Relaxed structures: Ta4NbN5

The amount of O in Ta4NbN5 was varied, by putting it in place of one N atom (site 4 of 5) in cells of 20 and 10 atoms. In each cell the atoms and the lattice relaxed.

Ta4NbN5 (Amm2), relaxed in PBEsol (VASP):
{"group": "Amm2", "cell": {"a": 2.87, "b": 2.928, "c": 25.359}, "sites": [["N", "2a", 0, 0, 0.0673], ["N", "2a", 0, 0, 0.2667], ["N", "2a", 0, 0, 0.466], ["N", "2a", 0, 0, 0.6667], ["N", "2a", 0, 0, 0.8667], ["Nb", "2b", 0.5, 0, 0.9998], ["Ta", "2b", 0.5, 0, 0.2001], ["Ta", "2b", 0.5, 0, 0.4001], ["Ta", "2b", 0.5, 0, 0.6], ["Ta", "2b", 0.5, 0, 0.8]]}

Ta4NbN5 (Amm2), relaxed in r2SCAN (VASP):
{"group": "Amm2", "cell": {"a": 2.89, "b": 2.947, "c": 25.53}, "sites": [["N", "2a", 0, 0, 0.0682], ["N", "2a", 0, 0, 0.2667], ["N", "2a", 0, 0, 0.465], ["N", "2a", 0, 0, 0.667], ["N", "2a", 0, 0, 0.8664], ["Nb", "2b", 0.5, 0, 0.9996], ["Ta", "2b", 0.5, 0, 0.2002], ["Ta", "2b", 0.5, 0, 0.3998], ["Ta", "2b", 0.5, 0, 0.6004], ["Ta", "2b", 0.5, 0, 0.7999]]}

Ta4NbN5 (Amm2), relaxed in PBE (CP2K):
{"group": "Amm2", "cell": {"a": 2.884, "b": 2.944, "c": 25.511}, "sites": [["N", "2a", 0, 0, 0.0679], ["N", "2a", 0, 0, 0.2667], ["N", "2a", 0, 0, 0.4653], ["N", "2a", 0, 0, 0.6669], ["N", "2a", 0, 0, 0.8665], ["Nb", "2b", 0.5, 0, 0.9997], ["Ta", "2b", 0.5, 0, 0.2002], ["Ta", "2b", 0.5, 0, 0.4], ["Ta", "2b", 0.5, 0, 0.6002], ["Ta", "2b", 0.5, 0, 0.8]]}

O substituting for N (site 4 of 5) in Ta4NbN5 (Amm2), 10% O, relaxed in PBEsol (VASP):
20
Lattice="2.8779 2.929 -0.0006 -2.8779 2.929 -0.0006 0 -1.4671 12.667" pbc="T T T"
Nb -1.439 2.929 0.006
Nb 1.439 2.929 0.006
N 0 1.452 0.876
N 0 4.405 0.875
Ta -1.439 1.464 2.504
Ta 1.439 1.464 2.504
O 0 -0.001 3.367
N 0 2.928 3.367
Ta -1.423 2.928 5.077
Ta 1.423 2.928 5.077
N 0 1.46 5.902
N 0 4.396 5.901
Ta -1.439 1.463 7.603
Ta 1.439 1.463 7.603
N 0 -0.002 8.446
N 0 2.927 8.443
Ta -1.439 2.927 10.137
Ta 1.439 2.927 10.137
N 0 1.462 10.971
N 0 4.391 10.968

O substituting for N (site 4 of 5) in Ta4NbN5 (Amm2), 10% O, relaxed in PBE (CP2K):
20
Lattice="2.8947 2.9457 -0.0004 -2.8947 2.9457 -0.0004 0 -1.4748 12.7424" pbc="T T T"
Nb -1.447 2.946 0.008
Nb 1.447 2.946 0.008
N 0 1.46 0.899
N 0 4.431 0.899
Ta -1.447 1.473 2.521
Ta 1.447 1.473 2.521
O 0 -0.001 3.391
N 0 2.945 3.39
Ta -1.43 2.945 5.11
Ta 1.43 2.945 5.11
N 0 1.468 5.936
N 0 4.422 5.935
Ta -1.447 1.472 7.646
Ta 1.447 1.472 7.646
N 0 -0.001 8.492
N 0 2.944 8.49
Ta -1.448 2.944 10.192
Ta 1.448 2.944 10.192
N 0 1.471 11.021
N 0 4.417 11.018

O substituting for N (site 4 of 5) in Ta4NbN5 (Amm2), 20% O, relaxed in PBEsol (VASP):
10
Lattice="-2.894 0 0 0 2.9249 0 0 -1.4624 -12.6916" pbc="T T T"
N 0 0 -11.81
Ta -1.447 0 -10.237
O 0 1.462 -9.271
Ta -1.447 1.462 -7.582
N 0 0 -6.771
Ta -1.447 0 -5.072
N 0 1.462 -4.23
Ta -1.447 1.462 -2.539
N 0 0 -1.71
Nb -1.447 0 -0.006

O substituting for N (site 4 of 5) in Ta4NbN5 (Amm2), 20% O, relaxed in r2SCAN (VASP):
10
Lattice="-2.9169 0 0 0 2.9405 0 0 -1.4702 -12.7897" pbc="T T T"
N 0 0 -11.87
Ta -1.458 0 -10.314
O 0 1.47 -9.33
Ta -1.458 1.47 -7.634
N 0 0 -6.823
Ta -1.458 0 -5.116
N 0 1.47 -4.271
Ta -1.458 1.47 -2.571
N 0 0 -1.749
Nb -1.458 0 -0.009

O substituting for N (site 4 of 5) in Ta4NbN5 (Amm2), 20% O, relaxed in PBE (CP2K):
10
Lattice="-2.9119 0 0 0 2.9411 0 0 -1.4705 -12.7772" pbc="T T T"
N 0 0 -11.869
Ta -1.456 0 -10.308
O 0 1.471 -9.324
Ta -1.456 1.471 -7.628
N 0 0 -6.817
Ta -1.456 0 -5.108
N 0 1.471 -4.263
Ta -1.456 1.471 -2.563
N 0 0 -1.74
Nb -1.456 0 -0.008
